Relaxed structures: La4Au3Cu

In La4Au3Cu, a fraction x of the Cu atoms was replaced by Li. Every composition used one cell of 16 atoms with 2 of these sites, and the atoms and the lattice relaxed.

La8Au6LiCu (Fmm2), relaxed in PBEsol (Quantum ESPRESSO):
{"group": "Fmm2", "cell": {"a": 7.844, "b": 9.492, "c": 22.621}, "sites": [["Au", "8b", 0.25, 0.25, 0.1395], ["Au", "8c", 0, 0.2438, 0.894], ["Au", "8d", 0.245, 0, 0.2235], ["Cu", "4a", 0, 0, 0.4678], ["La", "4a", 0, 0, 0.1137], ["La", "4a", 0, 0, 0.609], ["La", "8b", 0.25, 0.25, 0.4996], ["La", "8c", 0, 0.2452, 0.7497], ["La", "8d", 0.241, 0, 0.3614], ["Li", "4a", 0, 0, 0.965]]}
